Crystal record: SrMn9P5 (P63/mmc)

The starting structure is that of BaNi9As5 (P63/mmc), with Ni replaced by Mn, As replaced by P, and Ba replaced by Sr.

VASP relaxed the atoms and the lattice in PBE, with PBE PAW potentials (P, Mn_pv, Sr_sv), a 520 eV cutoff, Gaussian smearing of 0.1 eV and 5×5×3 k-points along the computed cell's own vectors. The spins are collinear and spin–orbit coupling is left out, so no moment has an orbital part. An atom's moment is the part within a sphere round it, so the atoms' moments needn't add up to the cell's. In a test, such moments on V to Ni lay typically 0.2 to 0.4 μB from measured ordered moments.

Computing times, on virtual CPUs of a shared Intel Xeon server
Method | k-points | Work | Runs | Total CPU time
PBE (VASP) | 5×5×3 | 1 cell of 30 atoms, relaxed | 4 | 4.2 h
A total includes any relaxation, mostly from another method's geometry, and further runs for band edges, spin states, other properties or references, whose cells and meshes can differ.

The PBE formation energy is against the pure elements, each relaxed by the same method, and has no fitted corrections. In a test on known compounds, such values lay typically 0.05 eV per atom from measured enthalpies, and over 0.18 in one case of ten. It doesn't show whether the crystal is stable against other compounds.

Net spin moment of the 30-atom cell: PBE gives 17.11 μB
Formation energy: PBE gives −0.516 eV/atom
Volume: PBE gives 13.40 Å³ per atom

In PBE the state given has parallel spins, and no gap or one of under 0.1 eV. Its spins started with sizes of 4 μB on Mn. The crystal was relaxed from a start with parallel spins. No other order was tried, so the true one is left open. The relaxation kept the symmetry of the atoms and their starting spins. Any distortions of under 0.02 Å were then averaged out.

The crystal is hexagonal, P63/mmc (No. 194), with a = 6.813 Å, c = 10.003 Å. These and the sites are of the conventional cell, and the computed one has 30 atoms.

Element | Site | Position | Spin moment in PBE (μB)
P | 6h | 0.3299, 0.1650, 1/4 | −0.05
P | 4f | 1/3, 2/3, 0.0687 | −0.04
Mn | 12k | 0.5360, 0.0720, 0.1054 | 0.65
Mn | 6h | 0.2059, 0.4118, 1/4 | 1.58
Sr | 2a | 0, 0, 0 | −0.02